AgCuPdSn (F-43m)

This crystal was modelled from AgCuNiSn (F-43m; itself made from Cu3Sn by substitution) by replacing Ni by Pd.

The geometry is from PBEsol (GPAW, 650 eV cutoff) under symmetry constraints. Single-point runs followed with r2SCAN (VASP). Values from the machine-learned potential MACE-MPA-0 and LDA (VASP) follow a separate relaxation.

Computing times, on virtual CPUs of a shared server
Method | k-points | One run
PBEsol (GPAW) | 10×10×10 | 2.2 min on 2 CPUs
LDA (VASP) | 10×10×10 | not given
r2SCAN (VASP) | 10×10×10 | not given
MACE-MPA-0 | n/a | under 1 s on 1 CPU
One run is the wall time to compute the 4-atom cell from scratch, at fixed geometry with those k-points, plus any analysis of its bands, orbitals and charges, which differs between methods.

A machine-learned potential finds that this structure, once disturbed, distorts and gains at least 20 meV per atom. The density of states is a broadened average over interpolated bands, and can be 20% or more from the value at the Fermi level itself. The Fermi velocity is from interpolated bands, which at times puts it 10 to 20% too low.

Formation energy (eV/atom): PBEsol gives −0.166, MACE-MPA-0 gives −0.139, LDA gives −0.152
Volume per atom (Å³): PBEsol gives 15.90, MACE-MPA-0 gives 16.81, LDA gives 15.45
Density of states at E_F (states/eV per atom): PBEsol gives 0.32, r2SCAN gives 0.30, LDA gives 0.31
Mean Fermi velocity (10⁵ m/s): PBEsol gives 10.4, r2SCAN gives 11.3, LDA gives 10.6

It has no band gap in PBEsol.

At 0 K, MACE-MPA-0 finds almost no stiffness against one strain.

data_AgCuPdSn
_symmetry_space_group_name_H-M 'F-43m'
_symmetry_Int_Tables_number 216
_cell_length_a 6.337
_cell_length_b 6.337
_cell_length_c 6.337
_cell_angle_alpha 90
_cell_angle_beta 90
_cell_angle_gamma 90
loop_
_atom_site_label
_atom_site_fract_x
_atom_site_fract_y
_atom_site_fract_z
Pd1 0.25 0.25 0.75
Cu1 0 0 0.5
Ag1 0.25 0.25 0.25
Sn1 0 0 0